Relaxed structures: ErSi2

Biaxial strain was applied to ErSi2 in the (0001) plane. Positive strain is tensile. The atoms and the rest of the lattice relaxed, so that the only stress is the imposed one.

ErSi2 (P6/mmm), -1% biaxial strain in the (0001) plane, spin-polarized, relaxed in PBEsol (VASP):
{"group": "P6/mmm", "cell": {"a": 3.985, "c": 3.84}, "sites": [["Er", "1a", 0, 0, 0], ["Si", "2d", "1/3", "2/3", 0.5]]}

ErSi2 (P6/mmm), -2% biaxial strain in the (0001) plane, spin-polarized, relaxed in PBEsol (VASP):
{"group": "P6/mmm", "cell": {"a": 3.945, "c": 3.893}, "sites": [["Er", "1a", 0, 0, 0], ["Si", "2d", "1/3", "2/3", 0.5]]}

ErSi2 (P6/mmm), -3% biaxial strain in the (0001) plane, spin-polarized, relaxed in PBEsol (VASP):
{"group": "P6/mmm", "cell": {"a": 3.904, "c": 3.919}, "sites": [["Er", "1a", 0, 0, 0], ["Si", "2d", "1/3", "2/3", 0.5]]}

ErSi2 (P6/mmm), -3% biaxial strain in the (0001) plane, other dimensions held, spin-polarized, relaxed in PBEsol (VASP):
{"group": "P6/mmm", "cell": {"a": 3.904, "c": 3.803}, "sites": [["Er", "1a", 0, 0, 0], ["Si", "2d", "1/3", "2/3", 0.5]]}
